Relaxed structures: Ca2PtAl3

One point defect at a time was put into Ca2PtAl3: Ca-on-Al antisite; C interstitial. The perfect cell has 24 atoms. Its lattice was held, and the atoms relaxed.

Ca2PtAl3 (R-3m), relaxed in PBEsol:
{"group": "R-3m", "cell": {"a": 5.495, "c": 13.34}, "sites": [["Al", "9d", 0, 0.5, 0.5], ["Ca", "6c", 0, 0, 0.3732], ["Pt", "3a", 0, 0, 0]]}

Ca2PtAl3 (R-3m), relaxed in r2SCAN+SOC:
{"group": "R-3m", "cell": {"a": 5.513, "c": 13.441}, "sites": [["Al", "9d", 0, 0.5, 0.5], ["Ca", "6c", 0, 0, 0.3732], ["Pt", "3a", 0, 0, 0]]}

A neutral Ca-on-Al antisite in Ca2PtAl3 (R-3m), 24-atom cell, relaxed in r2SCAN:
{"group": "C2/m", "cell": {"a": 11.003, "b": 11.029, "c": 7.79, "beta": 90.19}, "sites": [["Al", "2b", 0, 0.5, 0], ["Al", "4f", 0.25, 0.25, 0.5], ["Al", "8j", 0.1269, 0.3763, 0.7512], ["Al", "8j", 0.1317, 0.1288, 0.7378], ["Ca", "2a", 0, 0, 0], ["Ca", "4i", 0.1198, 0.5, 0.3773], ["Ca", "4i", 0.1255, 0, 0.3809], ["Ca", "8j", 0.1279, 0.2575, 0.1309], ["Pt", "4h", 0, 0.2536, 0.5], ["Pt", "4i", 0.2405, 0.5, 0.0036]]}

A neutral Ca-on-Al antisite in Ca2PtAl3 (R-3m), 24-atom cell, relaxed in PBEsol:
{"group": "C2/m", "cell": {"a": 10.925, "b": 10.991, "c": 7.749, "beta": 90.49}, "sites": [["Al", "2b", 0, 0.5, 0], ["Al", "4f", 0.25, 0.25, 0.5], ["Al", "8j", 0.127, 0.3761, 0.7509], ["Al", "8j", 0.1317, 0.1281, 0.7387], ["Ca", "2a", 0, 0, 0], ["Ca", "4i", 0.1198, 0.5, 0.3773], ["Ca", "4i", 0.1253, 0, 0.381], ["Ca", "8j", 0.1278, 0.2571, 0.1309], ["Pt", "4h", 0, 0.2536, 0.5], ["Pt", "4i", 0.2405, 0.5, 0.0051]]}

A neutral Ca-on-Al antisite in Ca2PtAl3 (R-3m), 24-atom cell, relaxed in r2SCAN+SOC:
{"group": "C2/m", "cell": {"a": 10.992, "b": 11.027, "c": 7.785, "beta": 90.26}, "sites": [["Al", "2b", 0, 0.5, 0], ["Al", "4f", 0.25, 0.25, 0.5], ["Al", "8j", 0.1269, 0.3763, 0.7511], ["Al", "8j", 0.1317, 0.1287, 0.7378], ["Ca", "2a", 0, 0, 0], ["Ca", "4i", 0.1198, 0.5, 0.3772], ["Ca", "4i", 0.1253, 0, 0.3808], ["Ca", "8j", 0.128, 0.2573, 0.1309], ["Pt", "4h", 0, 0.2535, 0.5], ["Pt", "4i", 0.2401, 0.5, 0.0033]]}

A neutral C interstitial in Ca2PtAl3 (R-3m), 24-atom cell, relaxed in r2SCAN:
25
Lattice="0 -6.3679 -4.4868 -5.5147 -3.1839 4.4868 -5.5147 3.1839 -4.4868" pbc="T T T"
Al -4.174 -2.41 -6.732
Ca -8.375 -4.835 -4.998
Ca -2.817 -4.689 -4.938
Ca -5.47 -0.095 -4.938
Pt -2.765 -1.596 -4.471
Ca -5.784 -3.339 -4.078
C -4.1 -2.367 -2.885
Al -1.403 -5.6 -2.299
Al -5.551 1.585 -2.299
Al -5.533 -7.971 -2.221
Al -4.155 -5.681 -2.202
Al -6.948 -5.606 -2.197
Al -8.329 -3.214 -2.197
Al -9.67 -0.806 -2.221
Al -6.997 -0.758 -2.202
Al -1.36 -0.785 -2.19
Al -2.594 -3.258 -2.046
Al -4.118 -0.618 -2.046
Ca -5.43 -3.135 -0.724
Pt -2.805 -4.782 0.027
Pt -5.544 -0.038 0.027
Pt -0.013 -0.008 0.01
Ca -5.528 -6.332 0.568
Ca -8.248 -1.621 0.568
Ca -2.753 -1.59 0.598

A neutral C interstitial in Ca2PtAl3 (R-3m), 24-atom cell, relaxed in PBEsol:
25
Lattice="0 -6.3456 -4.4467 -5.4954 -3.1728 4.4467 -5.4954 3.1728 -4.4467" pbc="T T T"
Al -4.163 -2.403 -6.671
Ca -8.348 -4.82 -4.955
Ca -2.811 -4.668 -4.888
Ca -5.448 -0.1 -4.888
Pt -2.762 -1.595 -4.425
Ca -5.775 -3.334 -4.047
C -4.093 -2.363 -2.88
Al -1.401 -5.581 -2.278
Al -5.534 1.577 -2.278
Al -5.514 -7.944 -2.204
Al -6.924 -5.587 -2.177
Al -4.138 -5.647 -2.181
Al -8.3 -3.203 -2.177
Al -9.637 -0.804 -2.204
Al -6.959 -0.761 -2.181
Al -1.357 -0.784 -2.174
Al -2.573 -3.235 -2.021
Al -4.088 -0.611 -2.021
Ca -5.403 -3.119 -0.722
Pt -2.799 -4.777 0.032
Pt -5.537 -0.036 0.032
Pt -0.009 -0.005 0.006
Ca -5.512 -6.311 0.562
Ca -8.221 -1.618 0.562
Ca -2.738 -1.581 0.596

A neutral C interstitial in Ca2PtAl3 (R-3m), 24-atom cell, relaxed in r2SCAN+SOC:
25
Lattice="0 -6.3664 -4.4804 -5.5135 -3.1832 4.4804 -5.5135 3.1832 -4.4804" pbc="T T T"
Pt -5.524 -3.189 -8.951
Al -4.174 -2.41 -6.725
Ca -8.372 -4.833 -4.991
Ca -2.818 -4.688 -4.93
Ca -5.469 -0.096 -4.93
Pt -2.762 -1.595 -4.465
Ca -5.784 -3.339 -4.073
C -4.096 -2.365 -2.89
Al -1.403 -5.599 -2.296
Al -5.55 1.585 -2.296
Al -5.533 -7.971 -2.217
Al -4.153 -5.678 -2.198
Al -6.946 -5.606 -2.195
Al -8.328 -3.213 -2.195
Al -9.669 -0.806 -2.217
Al -6.994 -0.758 -2.198
Al -1.361 -0.786 -2.186
Al -2.595 -3.257 -2.041
Al -4.118 -0.618 -2.041
Ca -5.428 -3.134 -0.72
Pt -2.804 -4.783 0.029
Pt -5.544 -0.037 0.029
Ca -5.527 -6.332 0.566
Ca -8.248 -1.621 0.566
Ca -2.752 -1.589 0.597
